Relaxed structures: TaNbP2

Hydrostatic pressure was applied to TaNbP2. The atoms and the lattice relaxed at each pressure.

TaNbP2 (Cm), at 3 GPa, relaxed in PBE (VASP):
{"group": "Cm", "cell": {"a": 11.826, "b": 3.322, "c": 6.662, "beta": 106.34}, "sites": [["Nb", "2a", 0.0001, 0.5, 0.7504], ["Nb", "2a", 0.2501, 0, 0.8753], ["P", "2a", 0.1672, 0.5, 0.0833], ["P", "2a", 0.1674, 0.5, 0.5839], ["P", "2a", 0.4172, 0.5, 0.459], ["P", "2a", 0.4177, 0.5, 0.9587], ["Ta", "2a", 0.0002, 0.5, 0.2499], ["Ta", "2a", 0.2496, 0, 0.3744]]}

TaNbP2 (Cm), at 6 GPa, relaxed in PBE (VASP):
{"group": "Cm", "cell": {"a": 11.758, "b": 3.309, "c": 6.636, "beta": 106.37}, "sites": [["Nb", "2a", 0.25, 0, 0.8752], ["Nb", "2a", 0.5, 0, 0.7503], ["P", "2a", 0.1673, 0.5, 0.0833], ["P", "2a", 0.1675, 0.5, 0.584], ["P", "2a", 0.4173, 0.5, 0.4591], ["P", "2a", 0.4178, 0.5, 0.9586], ["Ta", "2a", 0.0001, 0.5, 0.2499], ["Ta", "2a", 0.2495, 0, 0.3744]]}

TaNbP2 (Cm), at 12 GPa, relaxed in PBE (VASP):
{"group": "Cm", "cell": {"a": 11.622, "b": 3.285, "c": 6.591, "beta": 106.46}, "sites": [["Nb", "2a", 0.2498, 0, 0.8752], ["Nb", "2a", 0.4998, 0, 0.7502], ["P", "2a", 0.1675, 0.5, 0.0832], ["P", "2a", 0.1677, 0.5, 0.5843], ["P", "2a", 0.4176, 0.5, 0.4593], ["P", "2a", 0.4179, 0.5, 0.9585], ["Ta", "2a", 0.2494, 0, 0.3744], ["Ta", "2a", 0.4999, 0, 0.2498]]}
